Relaxed structures: PdNiGeSi

A uniaxial stress strained PdNiGeSi along [100]. Positive strain is tensile. Indices refer to the conventional cell of the ordered crystal (Pmc21). The atoms and the rest of the lattice relaxed, so that the only stress is the imposed one.

PdNiGeSi (Pmc21), -2.4% uniaxial strain along [100], relaxed in LDA (VASP):
{"group": "Pmc2_1", "cell": {"a": 3.334, "b": 5.97, "c": 5.428}, "sites": [["Ge", "2b", 0.5, 0.1928, 0.822], ["Ni", "2b", 0.5, 0.4461, 0.4927], ["Pd", "2a", 0, 0.0719, 0.4965], ["Si", "2a", 0, 0.3527, 0.1888]]}

PdNiGeSi (Pmc21), -1.2% uniaxial strain along [100], relaxed in LDA (VASP):
{"group": "Pmc2_1", "cell": {"a": 3.375, "b": 5.938, "c": 5.399}, "sites": [["Ge", "2b", 0.5, 0.1907, 0.8224], ["Ni", "2b", 0.5, 0.4461, 0.4924], ["Pd", "2a", 0, 0.0724, 0.4967], ["Si", "2a", 0, 0.3551, 0.1885]]}

PdNiGeSi (Pmc21), +1.2% uniaxial strain along [100], relaxed in LDA (VASP):
{"group": "Pmc2_1", "cell": {"a": 3.457, "b": 5.874, "c": 5.36}, "sites": [["Ge", "2b", 0.5, 0.1859, 0.8226], ["Ni", "2b", 0.5, 0.4465, 0.4922], ["Pd", "2a", 0, 0.0737, 0.4973], ["Si", "2a", 0, 0.3597, 0.1879]]}

PdNiGeSi (Pmc21), +2.4% uniaxial strain along [100], relaxed in LDA (VASP):
{"group": "Pmc2_1", "cell": {"a": 3.498, "b": 5.84, "c": 5.341}, "sites": [["Ge", "2b", 0.5, 0.1834, 0.8227], ["Ni", "2b", 0.5, 0.4468, 0.4922], ["Pd", "2a", 0, 0.0744, 0.4976], ["Si", "2a", 0, 0.3621, 0.1875]]}

PdNiGeSi (Pmc21), +2.4% uniaxial strain along [100], other dimensions held, relaxed in LDA (VASP):
{"group": "Pmc2_1", "cell": {"a": 3.498, "b": 5.907, "c": 5.379}, "sites": [["Ge", "2b", 0.5, 0.1846, 0.8213], ["Ni", "2b", 0.5, 0.4482, 0.4933], ["Pd", "2a", 0, 0.0736, 0.4962], ["Si", "2a", 0, 0.3608, 0.1892]]}
